Relaxed structures: HgZn4STe4

Films of HgZn4STe4 with (100) faces were cut to different thicknesses. Each has the bulk's composition, and bare surfaces. Indices refer to the conventional cell of the ordered crystal (Imm2). The in-plane lattice was held at the bulk's, and all atoms relaxed.

HgZn4STe4 (Imm2), relaxed in PBEsol:
{"group": "Imm2", "cell": {"a": 4.269, "b": 21.177, "c": 6.017}, "sites": [["Hg", "2a", 0, 0, 0.9649], ["S", "2b", 0, 0.5, 0.219], ["Te", "4d", 0, 0.102, 0.2587], ["Te", "4d", 0, 0.3046, 0.2568], ["Zn", "4d", 0, 0.2034, 0.0082], ["Zn", "4d", 0, 0.4083, 0.0093]]}

HgZn4STe4 (Imm2), relaxed in r2SCAN:
{"group": "Imm2", "cell": {"a": 4.304, "b": 21.336, "c": 6.072}, "sites": [["Hg", "2a", 0, 0, 0.0338], ["S", "2b", 0, 0.5, 0.7831], ["Te", "4d", 0, 0.102, 0.7409], ["Te", "4d", 0, 0.3044, 0.7431], ["Zn", "4d", 0, 0.2033, 0.992], ["Zn", "4d", 0, 0.4082, 0.9906]]}

The (100) surface of HgZn4STe4 (Imm2), 4.3 Å film, relaxed in HSE06:
20
Lattice="6.0917 0 0 0 21.4463 0 0 0 15.135" pbc="T T F"
Te 1.701 8.408 5.922
Te 1.701 13.038 5.922
Te 1.707 4.092 6.379
Te 1.707 17.354 6.379
Hg 2.927 10.723 6.797
S 1.918 0 6.904
Zn 2.787 6.352 7.115
Zn 2.787 15.095 7.115
Zn 2.805 2.014 7.541
Zn 2.805 19.433 7.541
Zn 5.85 8.709 7.594
Zn 5.85 12.737 7.594
Zn 5.833 4.372 8.02
Zn 5.833 17.075 8.02
S 4.964 10.723 8.231
Hg 5.973 0 8.338
Te 4.753 6.631 8.756
Te 4.753 14.815 8.756
Te 4.747 2.315 9.213
Te 4.747 19.132 9.213

The (100) surface of HgZn4STe4 (Imm2), 4.3 Å film, relaxed in PBEsol:
20
Lattice="6.0171 0 0 0 21.1768 0 0 0 15.135" pbc="T T F"
Te 1.678 8.301 5.947
Te 1.678 12.876 5.947
Te 1.68 4.039 6.369
Te 1.68 17.138 6.369
S 1.911 0 6.836
Hg 2.909 10.588 6.852
Zn 2.744 6.264 7.136
Zn 2.744 14.913 7.136
Zn 2.77 1.984 7.525
Zn 2.77 19.193 7.525
Zn 5.778 8.604 7.61
Zn 5.778 12.573 7.61
Zn 5.753 4.325 7.999
Zn 5.753 16.852 7.999
Hg 5.917 0 8.283
S 4.92 10.588 8.299
Te 4.688 6.55 8.766
Te 4.688 14.627 8.766
Te 4.687 2.288 9.188
Te 4.687 18.889 9.188

The (100) surface of HgZn4STe4 (Imm2), 4.3 Å film, relaxed in r2SCAN:
20
Lattice="6.0726 0 0 0 21.3367 0 0 0 15.135" pbc="T T F"
Te 1.693 8.355 5.925
Te 1.693 12.981 5.925
Te 1.695 4.064 6.389
Te 1.695 17.272 6.389
Hg 2.925 10.668 6.819
S 1.941 0 6.884
Zn 2.768 6.312 7.121
Zn 2.768 15.025 7.121
Zn 2.797 2.002 7.548
Zn 2.797 19.335 7.548
Zn 5.833 8.667 7.587
Zn 5.833 12.67 7.587
Zn 5.805 4.356 8.014
Zn 5.805 16.98 8.014
Hg 5.962 0 8.316
S 4.977 10.668 8.251
Te 4.731 6.604 8.746
Te 4.731 14.733 8.746
Te 4.729 2.313 9.21
Te 4.729 19.024 9.21

The (100) surface of HgZn4STe4 (Imm2), 6.4 Å film, relaxed in HSE06:
30
Lattice="6.0917 0 0 0 21.4463 0 0 0 17.27" pbc="T T F"
Te 1.482 4.158 6.288
Te 1.518 8.502 6.312
Te 1.518 12.944 6.312
Te 1.482 17.288 6.288
S 1.727 0 6.436
Zn 2.742 1.974 6.907
Zn 2.761 6.314 6.934
Zn 2.761 15.132 6.934
Zn 2.742 19.472 6.907
Hg 3.019 10.723 6.956
Hg 0.362 0 8.635
Te 4.688 2.184 8.635
Zn 0.225 4.308 8.635
Te 4.737 6.476 8.635
Zn 0.199 8.721 8.635
S 4.968 10.723 8.635
Zn 0.199 12.725 8.635
Te 4.737 14.97 8.635
Zn 0.225 17.138 8.635
Te 4.688 19.263 8.635
Zn 2.761 6.314 10.336
Hg 3.019 10.723 10.313
Zn 2.761 15.132 10.336
Zn 2.742 1.974 10.363
Zn 2.742 19.472 10.363
S 1.727 0 10.834
Te 1.482 4.158 10.982
Te 1.518 8.502 10.958
Te 1.518 12.944 10.958
Te 1.482 17.288 10.982

The (100) surface of HgZn4STe4 (Imm2), 6.4 Å film, relaxed in PBEsol:
30
Lattice="6.0171 0 0 0 21.1768 0 0 0 17.27" pbc="T T F"
Te 1.453 4.096 6.306
Te 1.48 8.385 6.328
Te 1.48 12.792 6.328
Te 1.453 17.081 6.306
S 1.712 0 6.418
Zn 2.705 1.944 6.959
Zn 2.706 6.226 6.988
Hg 2.98 10.588 7.001
Zn 2.706 14.951 6.988
Zn 2.705 19.233 6.959
Hg 0.417 0 8.635
Te 4.654 2.16 8.635
Zn 0.238 4.268 8.635
Te 4.689 6.404 8.635
Zn 0.213 8.611 8.635
S 4.935 10.588 8.635
Zn 0.213 12.566 8.635
Te 4.689 14.773 8.635
Zn 0.238 16.909 8.635
Te 4.654 19.017 8.635
Zn 2.705 1.944 10.311
Zn 2.706 6.226 10.282
Hg 2.98 10.588 10.269
Zn 2.706 14.951 10.282
Zn 2.705 19.233 10.311
S 1.712 0 10.852
Te 1.48 8.385 10.942
Te 1.48 12.792 10.942
Te 1.453 4.096 10.964
Te 1.453 17.081 10.964

The (100) surface of HgZn4STe4 (Imm2), 6.4 Å film, relaxed in r2SCAN:
30
Lattice="6.0726 0 0 0 21.3367 0 0 0 17.27" pbc="T T F"
Te 1.474 4.13 6.298
Te 1.506 8.445 6.317
Te 1.506 12.891 6.317
Te 1.474 17.207 6.298
S 1.738 0 6.417
Zn 2.726 1.96 6.934
Zn 2.726 19.376 6.934
Zn 2.737 6.273 6.964
Hg 3.014 10.668 6.981
Zn 2.737 15.064 6.964
Hg 0.388 0 8.635
Te 4.674 2.177 8.635
Zn 0.224 4.292 8.635
Te 4.72 6.448 8.635
Zn 0.212 8.672 8.635
S 4.994 10.668 8.635
Zn 0.212 12.665 8.635
Te 4.72 14.889 8.635
Zn 0.224 17.044 8.635
Te 4.674 19.159 8.635
Zn 2.726 1.96 10.336
Zn 2.737 6.273 10.306
Hg 3.014 10.668 10.289
Zn 2.737 15.064 10.306
Zn 2.726 19.376 10.336
S 1.738 0 10.853
Te 1.474 4.13 10.972
Te 1.506 8.445 10.953
Te 1.506 12.891 10.953
Te 1.474 17.207 10.972

The (100) surface of HgZn4STe4 (Imm2), 8.5 Å film, relaxed in HSE06:
40
Lattice="6.0917 0 0 0 21.4463 0 0 0 19.405" pbc="T T F"
Te 1.524 8.501 6.14
Te 1.524 12.945 6.14
Te 1.488 4.125 6.268
Te 1.488 17.321 6.268
S 1.799 0 6.527
Zn 2.681 6.325 6.966
Hg 2.951 10.723 6.98
Zn 2.681 15.121 6.966
Zn 2.733 2.001 7.099
Zn 2.733 19.445 7.099
Zn 0.051 8.754 8.311
Zn 0.051 12.692 8.311
Hg 0.215 0 8.475
Zn 0.133 4.33 8.515
Zn 0.133 17.116 8.515
Te 4.67 6.498 8.636
S 4.879 10.723 8.591
Te 4.67 14.948 8.636
Te 4.64 2.204 8.843
Te 4.64 19.242 8.843
Te 1.594 8.519 10.562
Te 1.594 12.927 10.562
S 1.833 0 10.814
Te 1.624 4.225 10.769
Te 1.624 17.221 10.769
Zn 3.179 6.393 10.89
Hg 3.261 10.723 10.93
Zn 3.179 15.053 10.89
Zn 3.097 1.969 11.094
Zn 3.097 19.477 11.094
Zn 5.779 8.722 12.306
Zn 5.779 12.724 12.306
Hg 5.997 0 12.425
Zn 5.727 4.398 12.439
Zn 5.727 17.048 12.439
S 4.845 10.723 12.878
Te 4.534 6.598 13.137
Te 4.534 14.848 13.137
Te 4.57 2.222 13.265
Te 4.57 19.224 13.265

The (100) surface of HgZn4STe4 (Imm2), 8.5 Å film, relaxed in PBEsol:
40
Lattice="6.0171 0 0 0 21.1768 0 0 0 19.405" pbc="T T F"
Te 1.487 8.38 6.171
Te 1.487 12.796 6.171
Te 1.457 4.06 6.299
Te 1.457 17.116 6.299
S 1.764 0 6.528
Zn 2.627 6.233 7.025
Hg 2.899 10.588 7.034
Zn 2.627 14.944 7.025
Zn 2.689 1.962 7.151
Zn 2.689 19.215 7.151
Zn 0.069 8.632 8.344
Zn 0.069 12.545 8.344
Zn 0.137 4.285 8.532
Zn 0.137 16.892 8.532
Hg 0.28 0 8.557
S 4.842 10.588 8.608
Te 4.614 6.422 8.654
Te 4.614 14.755 8.654
Te 4.592 2.181 8.857
Te 4.592 18.996 8.857
Te 1.583 8.408 10.548
Te 1.583 12.769 10.548
S 1.834 0 10.797
Te 1.605 4.167 10.751
Hg 3.288 10.588 10.848
Te 1.605 17.01 10.751
Zn 3.146 6.303 10.873
Zn 3.146 14.874 10.873
Zn 3.078 1.956 11.061
Zn 3.078 19.22 11.061
Zn 5.698 8.627 12.254
Zn 5.698 12.55 12.254
Hg 5.907 0 12.371
Zn 5.635 4.356 12.38
Zn 5.635 16.821 12.38
S 4.773 10.588 12.877
Te 4.466 6.528 13.106
Te 4.466 14.649 13.106
Te 4.496 2.208 13.234
Te 4.496 18.969 13.234

The (100) surface of HgZn4STe4 (Imm2), 8.5 Å film, relaxed in r2SCAN:
40
Lattice="6.0726 0 0 0 21.3367 0 0 0 19.405" pbc="T T F"
Te 1.507 8.443 6.149
Te 1.507 12.893 6.149
Te 1.477 4.094 6.288
Te 1.477 17.242 6.288
S 1.813 0 6.514
Zn 2.656 6.284 6.991
Hg 2.936 10.668 7.01
Zn 2.656 15.053 6.991
Zn 2.719 1.985 7.126
Zn 2.719 19.352 7.126
Zn 0.061 8.702 8.322
Zn 0.061 12.634 8.322
Hg 0.241 0 8.491
Zn 0.135 4.314 8.529
Zn 0.135 17.023 8.529
Te 4.651 6.467 8.633
S 4.893 10.668 8.599
Te 4.651 14.87 8.633
Te 4.625 2.2 8.848
Te 4.625 19.137 8.848
Te 1.589 8.469 10.557
Te 1.589 12.868 10.557
S 1.857 0 10.806
Te 1.614 4.202 10.772
Te 1.614 17.135 10.772
Zn 3.171 6.355 10.876
Hg 3.278 10.668 10.914
Zn 3.171 14.982 10.876
Zn 3.098 1.966 11.083
Zn 3.098 19.371 11.083
Zn 5.755 8.684 12.279
Zn 5.755 12.653 12.279
Hg 5.972 0 12.395
Zn 5.692 4.384 12.414
Zn 5.692 16.952 12.414
S 4.849 10.668 12.891
Te 4.513 6.574 13.117
Te 4.513 14.763 13.117
Te 4.544 2.225 13.256
Te 4.544 19.112 13.256
